Relaxed structures: SrPd5

In SrPd5, one Sr atom in 6 was replaced by Zr, Ba or La. All runs used one cell of 36 atoms, in which the atoms and the lattice relaxed.

SrPd5 (P6/mmm), relaxed in r2SCAN (VASP):
{"group": "P6/mmm", "cell": {"a": 5.417, "c": 4.397}, "sites": [["Pd", "2c", "1/3", "2/3", 0], ["Pd", "3g", 0, 0.5, 0.5], ["Sr", "1a", 0, 0, 0]]}

Zr substituting for Sr in SrPd5 (P6/mmm), 1 in 6, relaxed in r2SCAN (VASP):
{"group": "P6/mmm", "cell": {"a": 9.3, "c": 8.852}, "sites": [["Pd", "6i", 0, 0.5, 0.2339], ["Pd", "6j", 0, 0.3005, 0], ["Pd", "6k", 0, 0.3453, 0.5], ["Pd", "12o", 0.1657, 0.3315, 0.2565], ["Sr", "1b", 0, 0, 0.5], ["Sr", "2c", "1/3", "2/3", 0], ["Sr", "2d", "1/3", "2/3", 0.5], ["Zr", "1a", 0, 0, 0]]}

Zr substituting for Sr in SrPd5 (P6/mmm), 1 in 6, relaxed in PBEsol (Quantum ESPRESSO):
{"group": "P6/mmm", "cell": {"a": 9.215, "c": 8.787}, "sites": [["Pd", "6i", 0, 0.5, 0.2349], ["Pd", "6j", 0, 0.3034, 0], ["Pd", "6k", 0, 0.3447, 0.5], ["Pd", "12o", 0.1656, 0.3312, 0.2561], ["Sr", "1b", 0, 0, 0.5], ["Sr", "2c", "1/3", "2/3", 0], ["Sr", "2d", "1/3", "2/3", 0.5], ["Zr", "1a", 0, 0, 0]]}

Ba substituting for Sr in SrPd5 (P6/mmm), 1 in 6, relaxed in r2SCAN (VASP):
{"group": "P6/mmm", "cell": {"a": 9.418, "c": 8.786}, "sites": [["Ba", "1a", 0, 0, 0], ["Pd", "6i", 0, 0.5, 0.2525], ["Pd", "6j", 0, 0.3379, 0], ["Pd", "6k", 0, 0.3309, 0.5], ["Pd", "12o", 0.1677, 0.3354, 0.2496], ["Sr", "1b", 0, 0, 0.5], ["Sr", "2c", "1/3", "2/3", 0], ["Sr", "2d", "1/3", "2/3", 0.5]]}

Ba substituting for Sr in SrPd5 (P6/mmm), 1 in 6, relaxed in PBEsol (Quantum ESPRESSO):
{"group": "P6/mmm", "cell": {"a": 9.318, "c": 8.737}, "sites": [["Ba", "1a", 0, 0, 0], ["Pd", "6i", 0, 0.5, 0.2525], ["Pd", "6j", 0, 0.3378, 0], ["Pd", "6k", 0, 0.331, 0.5], ["Pd", "12o", 0.1675, 0.3351, 0.2495], ["Sr", "1b", 0, 0, 0.5], ["Sr", "2c", "1/3", "2/3", 0], ["Sr", "2d", "1/3", "2/3", 0.5]]}

La substituting for Sr in SrPd5 (P6/mmm), 1 in 6, relaxed in r2SCAN (VASP):
{"group": "P6/mmm", "cell": {"a": 9.363, "c": 8.821}, "sites": [["La", "1a", 0, 0, 0], ["Pd", "6i", 0, 0.5, 0.2447], ["Pd", "6j", 0, 0.3228, 0], ["Pd", "6k", 0, 0.3383, 0.5], ["Pd", "12o", 0.1663, 0.3326, 0.2527], ["Sr", "1b", 0, 0, 0.5], ["Sr", "2c", "1/3", "2/3", 0], ["Sr", "2d", "1/3", "2/3", 0.5]]}

La substituting for Sr in SrPd5 (P6/mmm), 1 in 6, relaxed in PBEsol (Quantum ESPRESSO):
{"group": "P6/mmm", "cell": {"a": 9.269, "c": 8.764}, "sites": [["La", "1a", 0, 0, 0], ["Pd", "6i", 0, 0.5, 0.246], ["Pd", "6j", 0, 0.3252, 0], ["Pd", "6k", 0, 0.3371, 0.5], ["Pd", "12o", 0.1662, 0.3324, 0.252], ["Sr", "1b", 0, 0, 0.5], ["Sr", "2c", "1/3", "2/3", 0], ["Sr", "2d", "1/3", "2/3", 0.5]]}
